Relaxed structures: Sc2ZnSi

Hydrostatic pressure was applied to Sc2ZnSi. The atoms and the lattice relaxed at each pressure.

Sc2ZnSi (P4/mmm), at 1.5 GPa, relaxed in PBEsol (VASP):
{"group": "P4/mmm", "cell": {"a": 3.323, "c": 6.26}, "sites": [["Sc", "2g", 0, 0, 0.2524], ["Si", "1d", 0.5, 0.5, 0.5], ["Zn", "1c", 0.5, 0.5, 0]]}

Sc2ZnSi (P4/mmm), at 3 GPa, relaxed in PBEsol (VASP):
{"group": "P4/mmm", "cell": {"a": 3.304, "c": 6.233}, "sites": [["Sc", "2g", 0, 0, 0.2521], ["Si", "1d", 0.5, 0.5, 0.5], ["Zn", "1c", 0.5, 0.5, 0]]}

Sc2ZnSi (P4/mmm), at 4.5 GPa, relaxed in PBEsol (VASP):
{"group": "P4/mmm", "cell": {"a": 3.287, "c": 6.208}, "sites": [["Sc", "2g", 0, 0, 0.2519], ["Si", "1d", 0.5, 0.5, 0.5], ["Zn", "1c", 0.5, 0.5, 0]]}

Sc2ZnSi (P4/mmm), at 6 GPa, relaxed in PBEsol (VASP):
{"group": "P4/mmm", "cell": {"a": 3.27, "c": 6.186}, "sites": [["Sc", "2g", 0, 0, 0.2516], ["Si", "1d", 0.5, 0.5, 0.5], ["Zn", "1c", 0.5, 0.5, 0]]}
